Relaxed structures: PdNiIn4

In PdNiIn4, one In atom in 16 was replaced by Mg, Zn or Pb. All runs used one cell of 24 atoms, in which the atoms and the lattice relaxed.

PdNiIn4 (Fmmm), relaxed in r2SCAN:
{"group": "Fmmm", "cell": {"a": 9.003, "b": 9.059, "c": 11.566}, "sites": [["In", "16m", 0, 0.1771, 0.1326], ["In", "16n", 0.177, 0, 0.368], ["Ni", "8f", 0.25, 0.25, 0.25], ["Pd", "8e", 0.25, 0.25, 0]]}

PdNiIn4 (Fmmm), relaxed in PBEsol:
{"group": "Fmmm", "cell": {"a": 8.958, "b": 9.011, "c": 11.43}, "sites": [["In", "16m", 0, 0.1743, 0.1325], ["In", "16n", 0.1744, 0, 0.368], ["Ni", "8f", 0.25, 0.25, 0.25], ["Pd", "8e", 0.25, 0.25, 0]]}

PdNiIn4 (Fmmm), relaxed in HSE06:
{"group": "Fmmm", "cell": {"a": 9.012, "b": 9.061, "c": 11.591}, "sites": [["In", "16m", 0, 0.1781, 0.1325], ["In", "16n", 0.178, 0, 0.3681], ["Ni", "8f", 0.25, 0.25, 0.25], ["Pd", "8e", 0.25, 0.25, 0]]}

Mg substituting for In in PdNiIn4 (Fmmm), 1 in 16, relaxed in r2SCAN:
24
Lattice="-3.1984 3.1665 -5.7956 3.1665 -3.1984 -5.7956 -6.3652 -6.3652 -0.0353" pbc="T T T"
In -4.352 -5.232 -10.097
In -2.102 -1.168 -10.063
Ni -3.182 -3.218 -8.701
Ni -0.026 -0.029 -8.69
In -4.314 -7.496 -7.374
In -5.261 -4.301 -7.377
In -4.354 -1.171 -7.38
In -2.065 -5.247 -7.305
In -1.149 -2.072 -7.33
In -2.084 1.098 -7.31
Pd -6.381 -6.371 -5.842
Pd -0.03 -6.372 -5.799
Pd -3.19 -3.212 -5.799
In -4.397 -7.58 -4.3
Mg -2.013 -5.195 -4.279
In -5.216 -4.336 -4.301
In -1.152 -2.086 -4.268
In -4.345 -1.163 -4.291
In -2.045 1.138 -4.256
Ni -3.202 -3.166 -2.905
Ni -0.013 -0.01 -2.894
In -4.285 -5.245 -1.582
In -2.056 -1.133 -1.535
Pd -6.355 -6.365 -0.046

Mg substituting for In in PdNiIn4 (Fmmm), 1 in 16, relaxed in PBEsol:
24
Lattice="-3.1827 3.1538 -5.7213 3.1538 -3.1827 -5.7213 -6.3337 -6.3337 -0.0316" pbc="T T T"
In -4.304 -5.226 -9.963
In -2.104 -1.141 -9.931
Ni -3.164 -3.202 -8.588
Ni -0.025 -0.028 -8.58
In -4.275 -7.443 -7.276
In -5.248 -4.269 -7.28
In -4.315 -1.147 -7.286
In -2.07 -5.238 -7.213
In -1.122 -2.078 -7.234
In -2.094 1.074 -7.224
Pd -6.348 -6.338 -5.761
Pd -9.506 -3.18 -5.761
Pd -0.023 -6.343 -5.725
Pd -3.174 -3.191 -5.725
In -4.335 -7.503 -4.238
Mg -2.032 -5.2 -4.222
In -5.212 -4.29 -4.241
In -1.127 -2.089 -4.21
In -4.296 -1.128 -4.235
In -2.058 1.11 -4.201
Ni -3.188 -3.149 -2.866
Ni -0.013 -0.01 -2.859
In -4.254 -5.234 -1.558
In -2.064 -1.108 -1.513

Mg substituting for In in PdNiIn4 (Fmmm), 1 in 16, relaxed in HSE06:
24
Lattice="-3.1925 3.161 -5.8287 3.161 -3.1925 -5.8287 -6.3648 -6.3648 -0.0349" pbc="T T T"
In -4.348 -5.236 -10.154
In -2.093 -1.172 -10.122
Ni -3.185 -3.213 -8.753
Ni -0.026 -0.028 -8.739
In -4.333 -7.51 -7.412
In -2.057 -5.233 -7.354
In -5.244 -4.319 -7.414
In -1.162 -2.06 -7.371
In -4.366 -1.189 -7.422
In -2.059 1.117 -7.352
Pd -6.38 -6.373 -5.871
Pd -0.034 -6.365 -5.831
Pd -3.188 -3.211 -5.831
In -4.398 -7.575 -4.324
Mg -2.018 -5.195 -4.311
In -5.22 -4.333 -4.325
In -1.156 -2.077 -4.293
In -4.348 -1.171 -4.317
In -2.033 1.144 -4.281
Ni -3.197 -3.169 -2.925
Ni -0.013 -0.01 -2.91
In -4.304 -5.228 -1.585
In -2.044 -1.146 -1.542
Pd -6.357 -6.364 -0.042

Zn substituting for In in PdNiIn4 (Fmmm), 1 in 16, relaxed in r2SCAN:
24
Lattice="-3.1698 3.1541 -5.7739 3.1541 -3.1698 -5.7739 -6.4016 -6.4016 -0.0176" pbc="T T T"
In -4.486 -5.129 -10.037
In -2.081 -1.165 -10.033
Ni -6.411 -6.408 -8.674
Ni -3.248 -3.207 -8.687
In -4.313 -7.475 -7.341
In -5.312 -4.305 -7.297
In -1.15 -2.089 -7.318
In -4.377 -1.215 -7.334
In -2.099 1.063 -7.282
In -2.123 -5.285 -7.246
Pd -0.076 -6.348 -5.764
Pd -3.186 -3.238 -5.764
Pd -0.01 -0.005 -5.794
In -4.481 -7.643 -4.272
Zn -1.826 -4.988 -4.274
In -5.121 -4.478 -4.263
In -1.157 -2.073 -4.259
In -4.369 -1.207 -4.242
In -2.036 1.126 -4.23
Ni -6.4 -6.404 -2.9
Ni -3.199 -3.24 -2.913
In -4.297 -5.305 -1.523
In -2.081 -1.142 -1.544
Pd 0.003 -0.002 -0.02

Zn substituting for In in PdNiIn4 (Fmmm), 1 in 16, relaxed in PBEsol:
24
Lattice="-3.1532 3.1356 -5.6998 3.1356 -3.1532 -5.6998 -6.3521 -6.3521 -0.0196" pbc="T T T"
In -4.338 -5.211 -9.914
In -2.099 -1.118 -9.901
Ni -3.22 -3.187 -8.572
Ni -0.02 -0.01 -8.555
In -4.298 -7.442 -7.25
In -5.267 -4.283 -7.228
In -1.138 -2.083 -7.218
In -4.34 -1.195 -7.239
In -2.094 1.05 -7.215
In -2.111 -5.256 -7.144
Pd -0.072 -6.311 -5.68
Pd -3.166 -3.216 -5.68
Pd -0.009 -0.012 -5.711
In -4.296 -7.441 -4.209
Zn -1.908 -5.053 -4.198
In -5.202 -4.329 -4.214
In -1.109 -2.09 -4.202
In -4.302 -1.158 -4.186
In -2.059 1.086 -4.19
Ni -3.178 -3.211 -2.872
Ni -0.001 -0.012 -2.855
In -4.274 -5.258 -1.528
In -2.074 -1.129 -1.519
Pd -0.003 0 -0.012

Zn substituting for In in PdNiIn4 (Fmmm), 1 in 16, relaxed in HSE06:
24
Lattice="-3.1674 3.1494 -5.804 3.1494 -3.1674 -5.804 -6.3855 -6.3855 -0.0202" pbc="T T T"
In -4.398 -5.196 -10.095
In -2.089 -1.153 -10.084
Ni -3.228 -3.205 -8.727
Ni -0.018 -0.009 -8.705
In -4.343 -7.502 -7.376
In -5.274 -4.324 -7.354
In -4.39 -1.231 -7.38
In -2.092 -5.251 -7.288
In -1.165 -2.067 -7.348
In -2.065 1.093 -7.329
Pd -6.393 -6.394 -5.833
Pd -0.07 -6.343 -5.791
Pd -3.184 -3.228 -5.791
In -4.399 -7.557 -4.29
Zn -1.896 -5.054 -4.289
In -5.187 -4.389 -4.291
In -1.144 -2.08 -4.28
In -4.352 -1.194 -4.273
In -2.033 1.126 -4.262
Ni -3.196 -3.219 -2.923
Ni 0 -0.009 -2.901
In -4.315 -5.265 -1.55
In -2.058 -1.156 -1.544
Pd -6.385 -6.384 -0.029

Pb substituting for In in PdNiIn4 (Fmmm), 1 in 16, relaxed in r2SCAN:
24
Lattice="-3.2179 3.2279 -5.789 3.2279 -3.2179 -5.789 -6.3855 -6.3855 0.0109" pbc="T T T"
Pd -6.369 -6.364 -11.548
In -4.24 -5.324 -10.041
In -2.038 -1.15 -10.045
Ni -6.375 -6.371 -8.66
Ni -3.159 -3.182 -8.688
In -2.003 -5.226 -7.359
In -4.296 -7.519 -7.292
In -5.196 -4.359 -7.308
In -1.117 -2.037 -7.309
In -4.303 -1.08 -7.348
In -2.056 1.167 -7.284
Pd -6.369 -6.374 -5.759
Pd -3.198 -3.149 -5.806
Pd -6.372 0.025 -5.806
Pb -2.194 -5.417 -4.254
In -5.329 -4.245 -4.252
In -1.155 -2.043 -4.256
In -4.312 -1.089 -4.281
In -4.371 -7.594 -4.23
In -2.075 1.148 -4.238
Ni -6.376 -6.38 -2.871
Ni -3.187 -3.164 -2.899
In -4.364 -5.201 -1.519
In -2.042 -1.122 -1.52

Pb substituting for In in PdNiIn4 (Fmmm), 1 in 16, relaxed in PBEsol:
24
Lattice="-3.1861 3.2031 -5.6964 3.2031 -3.1861 -5.6964 -6.3931 -6.3931 0.0184" pbc="T T T"
Pd -6.371 -6.367 -11.358
In -4.249 -5.316 -9.868
In -2.063 -1.116 -9.882
Ni -6.376 -6.376 -8.512
Ni -3.159 -3.183 -8.546
In -4.283 -7.477 -7.167
In -2.051 -5.245 -7.243
In -5.244 -4.317 -7.182
In -1.093 -2.058 -7.194
In -4.261 -1.066 -7.226
In -2.067 1.128 -7.173
Pd -6.375 -6.38 -5.662
Pd -3.197 -3.154 -5.712
Pd -6.348 -0.003 -5.712
In -4.363 -7.557 -4.15
Pb -2.208 -5.403 -4.185
In -5.325 -4.257 -4.172
In -1.124 -2.072 -4.186
In -4.283 -1.088 -4.205
In -2.076 1.118 -4.168
Ni -6.384 -6.384 -2.816
Ni -3.192 -3.168 -2.85
In -4.326 -5.253 -1.485
In -2.067 -1.102 -1.498

Pb substituting for In in PdNiIn4 (Fmmm), 1 in 16, relaxed in HSE06:
24
Lattice="-3.2044 3.2186 -5.8254 3.2186 -3.2044 -5.8254 -6.3908 -6.3908 0.0156" pbc="T T T"
Pd -6.374 -6.368 -11.618
In -4.263 -5.307 -10.106
In -2.029 -1.152 -10.109
Ni -6.378 -6.372 -8.708
Ni -3.161 -3.183 -8.743
In -2.006 -5.217 -7.402
In -1.129 -2.024 -7.354
In -4.315 -1.104 -7.384
In -4.31 -7.521 -7.332
In -5.189 -4.366 -7.345
In -2.036 1.176 -7.329
Pd -6.375 -6.381 -5.793
Pd -3.192 -3.153 -5.838
Pd -6.365 0.02 -5.838
In -4.377 -7.588 -4.254
Pb -2.182 -5.394 -4.28
In -5.314 -4.27 -4.281
In -1.159 -2.036 -4.284
In -4.322 -1.11 -4.306
In -2.061 1.15 -4.264
Ni -6.379 -6.385 -2.883
Ni -3.19 -3.168 -2.917
In -4.373 -5.196 -1.519
In -2.031 -1.136 -1.529
